Relaxed structures: W3Mo3Al2

In W3Mo3Al2, a fraction x of the Mo atoms was replaced by Ta. Every composition used one cell of 8 atoms with 3 of these sites, and the atoms and the lattice relaxed.

W3Mo3Al2 (Pmm2), relaxed in PBEsol (our DFT code):
{"group": "Pmm2", "cell": {"a": 4.903, "b": 4.97, "c": 4.938}, "sites": [["Al", "1b", 0, 0.5, 0.2515], ["Al", "1c", 0.5, 0, 0.7476], ["Mo", "1a", 0, 0, 0.4996], ["Mo", "2f", 0.2501, 0.5, 0.751], ["W", "1a", 0, 0, 0.0002], ["W", "2h", 0.5, 0.2498, 0.2482]]}

W3Mo3Al2 (Pmm2), relaxed in LDA (VASP):
{"group": "Pmm2", "cell": {"a": 4.88, "b": 4.949, "c": 4.916}, "sites": [["Al", "1b", 0, 0.5, 0.2515], ["Al", "1c", 0.5, 0, 0.7477], ["Mo", "1a", 0, 0, 0.4997], ["Mo", "2f", 0.25, 0.5, 0.751], ["W", "1a", 0, 0, 0.0001], ["W", "2h", 0.5, 0.2499, 0.2483]]}

W3Mo3Al2 (Pmm2), relaxed in MS1 (VASP):
{"group": "Pmm2", "cell": {"a": 4.919, "b": 4.977, "c": 4.95}, "sites": [["Al", "1b", 0, 0.5, 0.2512], ["Al", "1c", 0.5, 0, 0.748], ["Mo", "1a", 0, 0, 0.4994], ["Mo", "2f", 0.2501, 0.5, 0.7512], ["W", "1a", 0, 0, 0.0003], ["W", "2h", 0.5, 0.2498, 0.2481]]}

W3Mo3Al2 (Pmm2), relaxed in r2SCAN+SOC (our DFT code):
{"group": "Pmm2", "cell": {"a": 4.922, "b": 4.995, "c": 4.961}, "sites": [["Al", "1b", 0, 0.5, 0.2511], ["Al", "1c", 0.5, 0, 0.7479], ["Mo", "1a", 0, 0, 0.4997], ["Mo", "2f", 0.2501, 0.5, 0.751], ["W", "1a", 0, 0, 0.0005], ["W", "2h", 0.5, 0.2497, 0.2481]]}

W3Mo3Al2 (Pmm2), relaxed in HSEsol (our DFT code):
{"group": "Pmm2", "cell": {"a": 4.878, "b": 4.948, "c": 4.916}, "sites": [["Al", "1b", 0, 0.5, 0.2514], ["Al", "1c", 0.5, 0, 0.7478], ["Mo", "1a", 0, 0, 0.4997], ["Mo", "2f", 0.25, 0.5, 0.751], ["W", "1a", 0, 0, 0.0001], ["W", "2h", 0.5, 0.2499, 0.2483]]}

W3Mo3Al2 (Pmm2), relaxed in HSE06 (our DFT code):
{"group": "Pmm2", "cell": {"a": 4.905, "b": 4.977, "c": 4.944}, "sites": [["Al", "1b", 0, 0.5, 0.2514], ["Al", "1c", 0.5, 0, 0.7477], ["Mo", "1a", 0, 0, 0.4997], ["Mo", "2f", 0.25, 0.5, 0.751], ["W", "1a", 0, 0, 0.0001], ["W", "2h", 0.5, 0.2498, 0.2482]]}

W3TaMo2Al2 (Pmm2), relaxed in PBEsol (our DFT code):
{"group": "Pmm2", "cell": {"a": 4.932, "b": 4.995, "c": 4.993}, "sites": [["Al", "1b", 0, 0.5, 0.2476], ["Al", "1c", 0.5, 0, 0.7511], ["Mo", "2f", 0.2502, 0.5, 0.7501], ["Ta", "1a", 0, 0, 0.5], ["W", "1a", 0, 0, 0.0007], ["W", "2h", 0.5, 0.2497, 0.2489]]}

W3TaMo2Al2 (Pmm2), relaxed in LDA (VASP):
{"group": "Pmm2", "cell": {"a": 4.908, "b": 4.973, "c": 4.969}, "sites": [["Al", "1b", 0, 0.5, 0.2476], ["Al", "1c", 0.5, 0, 0.7511], ["Mo", "2f", 0.2502, 0.5, 0.7502], ["Ta", "1a", 0, 0, 0.5], ["W", "1a", 0, 0, 0.0006], ["W", "2h", 0.5, 0.2497, 0.2489]]}

W3TaMo2Al2 (Pmm2), relaxed in MS1 (VASP):
{"group": "Pmm2", "cell": {"a": 4.95, "b": 5.001, "c": 4.993}, "sites": [["Al", "1b", 0, 0.5, 0.2475], ["Al", "1c", 0.5, 0, 0.7512], ["Mo", "2f", 0.2503, 0.5, 0.7502], ["Ta", "1a", 0, 0, 0.4998], ["W", "1a", 0, 0, 0.0006], ["W", "2h", 0.5, 0.2496, 0.2489]]}

W3TaMo2Al2 (Pmm2), relaxed in r2SCAN+SOC (our DFT code):
{"group": "Pmm2", "cell": {"a": 4.95, "b": 5.02, "c": 5.017}, "sites": [["Al", "1b", 0, 0.5, 0.2478], ["Al", "1c", 0.5, 0, 0.7509], ["Mo", "2f", 0.2502, 0.5, 0.7502], ["Ta", "1a", 0, 0, 0.5], ["W", "1a", 0, 0, 0.0008], ["W", "2h", 0.5, 0.2496, 0.2488]]}

W3TaMo2Al2 (Pmm2), relaxed in HSEsol (our DFT code):
{"group": "Pmm2", "cell": {"a": 4.915, "b": 4.979, "c": 4.964}, "sites": [["Al", "1b", 0, 0.5, 0.2485], ["Al", "1c", 0.5, 0, 0.7501], ["Mo", "2f", 0.2501, 0.5, 0.7508], ["Ta", "1a", 0, 0, 0.5], ["W", "1a", 0, 0, 0.001], ["W", "2h", 0.5, 0.2497, 0.2481]]}

W3TaMo2Al2 (Pmm2), relaxed in HSE06 (our DFT code):
{"group": "Pmm2", "cell": {"a": 4.941, "b": 5.008, "c": 4.995}, "sites": [["Al", "1b", 0, 0.5, 0.2485], ["Al", "1c", 0.5, 0, 0.7501], ["Mo", "2f", 0.2501, 0.5, 0.7508], ["Ta", "1a", 0, 0, 0.5], ["W", "1a", 0, 0, 0.001], ["W", "2h", 0.5, 0.2496, 0.248]]}

W3Ta2MoAl2 (Pm), relaxed in PBEsol (our DFT code):
{"group": "Pm", "cell": {"a": 4.983, "b": 5.025, "c": 5.022, "beta": 90.07}, "sites": [["Al", "1a", 0.5016, 0, 0.751], ["Al", "1b", 0.9978, 0.5, 0.2486], ["Mo", "1b", 0.7501, 0.5, 0.7494], ["Ta", "1a", 0.9986, 0, 0.4992], ["Ta", "1b", 0.2504, 0.5, 0.7514], ["W", "1a", 0.0017, 0, 0.0005], ["W", "2c", 0.4999, 0.2497, 0.2486]]}

W3Ta2MoAl2 (Pm), relaxed in HSE06 (our DFT code):
{"group": "Pm", "cell": {"a": 4.991, "b": 5.045, "c": 5.032, "beta": 90.06}, "sites": [["Al", "1a", 0.4995, 0, 0.7496], ["Al", "1b", 0.9997, 0.5, 0.2499], ["Mo", "1b", 0.7507, 0.5, 0.75], ["Ta", "1a", 0.9969, 0, 0.4997], ["Ta", "1b", 0.2497, 0.5, 0.7524], ["W", "1a", 0.0013, 0, 0.0001], ["W", "2c", 0.5011, 0.2497, 0.2478]]}

W3Ta3Al2 (Pmm2), relaxed in PBEsol (our DFT code):
{"group": "Pmm2", "cell": {"a": 5.044, "b": 5.047, "c": 5.045}, "sites": [["Al", "1b", 0, 0.5, 0.2494], ["Al", "1c", 0.5, 0, 0.7512], ["Ta", "1a", 0, 0, 0.4995], ["Ta", "2f", 0.2508, 0.5, 0.751], ["W", "1a", 0, 0, 0.9991], ["W", "2h", 0.5, 0.2509, 0.2481]]}

W3Ta3Al2 (Pmm2), relaxed in MS1 (VASP):
{"group": "Pmm2", "cell": {"a": 5.041, "b": 5.053, "c": 5.047}, "sites": [["Al", "1b", 0, 0.5, 0.2491], ["Al", "1c", 0.5, 0, 0.7515], ["Ta", "1a", 0, 0, 0.4994], ["Ta", "2f", 0.2508, 0.5, 0.7509], ["W", "1a", 0, 0, 0.9992], ["W", "2h", 0.5, 0.2508, 0.2482]]}

W3Ta3Al2 (Pmm2), relaxed in r2SCAN+SOC (our DFT code):
{"group": "Pmm2", "cell": {"a": 5.062, "b": 5.078, "c": 5.068}, "sites": [["Al", "1b", 0, 0.5, 0.2495], ["Al", "1c", 0.5, 0, 0.7512], ["Ta", "1a", 0, 0, 0.4993], ["Ta", "2f", 0.2509, 0.5, 0.751], ["W", "1a", 0, 0, 0.999], ["W", "2h", 0.5, 0.251, 0.2482]]}

W3Ta3Al2 (Pmm2), relaxed in HSE06 (our DFT code):
{"group": "Pmm2", "cell": {"a": 5.061, "b": 5.081, "c": 5.052}, "sites": [["Al", "1b", 0, 0.5, 0.2494], ["Al", "1c", 0.5, 0, 0.7507], ["Ta", "1a", 0, 0, 0.5005], ["Ta", "2f", 0.2517, 0.5, 0.7508], ["W", "1a", 0, 0, 0.9985], ["W", "2h", 0.5, 0.2517, 0.2483]]}
